Relaxed structures: Sn3Ge3Se5Te

One point defect at a time was put into Sn3Ge3Se5Te: Sn vacancy (site 1 of 3); Ge-on-Sn antisite (site 2 of 3); Se interstitial. The perfect cell has 36 atoms. Its lattice was held, and the atoms relaxed.

Sn3Ge3Se5Te (P3m1), relaxed in PBEsol (GPAW):
{"group": "P3m1", "cell": {"a": 4.087, "c": 20.45}, "sites": [["Ge", "1b", "1/3", "2/3", 0.8322], ["Ge", "1c", "2/3", "1/3", 0.1587], ["Ge", "1c", "2/3", "1/3", 0.6807], ["Se", "1a", 0, 0, 0.7472], ["Se", "1b", "1/3", "2/3", 0.0742], ["Se", "1b", "1/3", "2/3", 0.5955], ["Se", "1c", "2/3", "1/3", 0.4207], ["Se", "1c", "2/3", "1/3", 0.8993], ["Sn", "1a", 0, 0, 0.5173], ["Sn", "1a", 0, 0, 0.9958], ["Sn", "1b", "1/3", "2/3", 0.3424], ["Te", "1a", 0, 0, 0.2359]]}

A neutral Sn vacancy (site 1 of 3) in Sn3Ge3Se5Te (P3m1), 36-atom cell, relaxed in PBEsol (GPAW):
{"group": "P31m", "cell": {"a": 7.08, "c": 20.45}, "sites": [["Ge", "3c", 0, 0.3271, 0.6802], ["Ge", "3c", 0, 0.3427, 0.1525], ["Ge", "3c", 0, 0.6591, 0.8358], ["Se", "1a", 0, 0, 0.7478], ["Se", "2b", "1/3", "2/3", 0.7485], ["Se", "3c", 0, 0.3337, 0.422], ["Se", "3c", 0, 0.3413, 0.9032], ["Se", "3c", 0, 0.6542, 0.0777], ["Se", "3c", 0, 0.6661, 0.5953], ["Sn", "1a", 0, 0, 0.5127], ["Sn", "2b", "1/3", "2/3", 0.5142], ["Sn", "2b", "1/3", "2/3", 0.9962], ["Sn", "3c", 0, 0.6745, 0.3376], ["Te", "1a", 0, 0, 0.2389], ["Te", "2b", "1/3", "2/3", 0.237]]}

A neutral Sn vacancy (site 1 of 3) in Sn3Ge3Se5Te (P3m1), 36-atom cell, relaxed in r2SCAN (VASP):
{"group": "P31m", "cell": {"a": 7.121, "c": 21.763}, "sites": [["Ge", "3c", 0, 0.3316, 0.6855], ["Ge", "3c", 0, 0.3418, 0.1581], ["Ge", "3c", 0, 0.6642, 0.8429], ["Se", "1a", 0, 0, 0.7436], ["Se", "2b", "1/3", "2/3", 0.7437], ["Se", "3c", 0, 0.3326, 0.4124], ["Se", "3c", 0, 0.3372, 0.901], ["Se", "3c", 0, 0.6471, 0.0759], ["Se", "3c", 0, 0.6666, 0.5872], ["Sn", "1a", 0, 0, 0.5163], ["Sn", "2b", "1/3", "2/3", 0.0068], ["Sn", "2b", "1/3", "2/3", 0.5177], ["Sn", "3c", 0, 0.6744, 0.3409], ["Te", "1a", 0, 0, 0.2357], ["Te", "2b", "1/3", "2/3", 0.2302]]}

A neutral Ge-on-Sn antisite (site 2 of 3) in Sn3Ge3Se5Te (P3m1), 36-atom cell, relaxed in PBEsol (GPAW):
{"group": "P31m", "cell": {"a": 7.08, "c": 20.45}, "sites": [["Ge", "1a", 0, 0, 0.3467], ["Ge", "1a", 0, 0, 0.8329], ["Ge", "2b", "1/3", "2/3", 0.8327], ["Ge", "3c", 0, 0.6618, 0.1619], ["Ge", "3c", 0, 0.6645, 0.6801], ["Se", "1a", 0, 0, 0.0755], ["Se", "1a", 0, 0, 0.5914], ["Se", "2b", "1/3", "2/3", 0.0756], ["Se", "2b", "1/3", "2/3", 0.5937], ["Se", "3c", 0, 0.3337, 0.7461], ["Se", "3c", 0, 0.6674, 0.8993], ["Se", "3c", 0, 0.6809, 0.4166], ["Sn", "2b", "1/3", "2/3", 0.3414], ["Sn", "3c", 0, 0.3322, 0.9976], ["Sn", "3c", 0, 0.3348, 0.5151], ["Te", "3c", 0, 0.3268, 0.2388]]}

A neutral Ge-on-Sn antisite (site 2 of 3) in Sn3Ge3Se5Te (P3m1), 36-atom cell, relaxed in r2SCAN (VASP):
{"group": "P31m", "cell": {"a": 7.121, "c": 21.763}, "sites": [["Ge", "1a", 0, 0, 0.3513], ["Ge", "1a", 0, 0, 0.8371], ["Ge", "2b", "1/3", "2/3", 0.8369], ["Ge", "3c", 0, 0.6637, 0.1673], ["Ge", "3c", 0, 0.6638, 0.6839], ["Se", "1a", 0, 0, 0.0707], ["Se", "1a", 0, 0, 0.5857], ["Se", "2b", "1/3", "2/3", 0.0713], ["Se", "2b", "1/3", "2/3", 0.5889], ["Se", "3c", 0, 0.3344, 0.7421], ["Se", "3c", 0, 0.6674, 0.8956], ["Se", "3c", 0, 0.6817, 0.4116], ["Sn", "2b", "1/3", "2/3", 0.3442], ["Sn", "3c", 0, 0.3333, 0.0019], ["Sn", "3c", 0, 0.3356, 0.5187], ["Te", "3c", 0, 0.3306, 0.2364]]}

A neutral Se interstitial in Sn3Ge3Se5Te (P3m1), 36-atom cell, relaxed in PBEsol (GPAW):
37
Lattice="0 7.0796 0 -6.1311 -3.5398 0 0 0 20.4496" pbc="T T T"
Se -2.05 1.204 1.323
Se -4.054 4.735 1.377
Se -0.004 4.796 1.372
Ge -5.953 -1.037 2.899
Ge -1.898 -1.026 2.88
Ge -3.909 2.473 2.896
Te -6.034 -3.41 4.44
Te -1.92 3.634 4.485
Te -4.023 0.08 4.608
Sn -1.701 1.396 6.47
Se -5.378 -0.71 6.943
Sn -3.624 4.183 7.047
Sn -0.163 5.453 7.045
Se -2.223 5.657 8.934
Se -4.341 2.26 9.007
Se -0.315 2.132 9.222
Sn -4.263 -0.138 10.677
Sn -2.201 3.456 10.784
Sn -0.129 6.931 10.796
Se -4.296 -2.472 12.445
Se -0.157 4.561 12.444
Se -2.261 1.047 12.503
Ge -2.069 -1.161 13.991
Ge -4.082 2.31 13.98
Ge -0.035 2.319 13.966
Se -4.219 -0.088 15.426
Se -0.136 -0.07 15.438
Se -2.169 3.464 15.429
Ge -6.082 1.22 16.948
Ge -1.995 1.217 16.935
Ge -4.025 4.745 16.945
Se -2.108 -1.196 18.406
Se -4.148 2.331 18.406
Se -0.065 2.339 18.398
Sn -4.041 0.051 20.139
Sn -1.963 3.607 20.146
Sn -6.052 -3.469 20.151
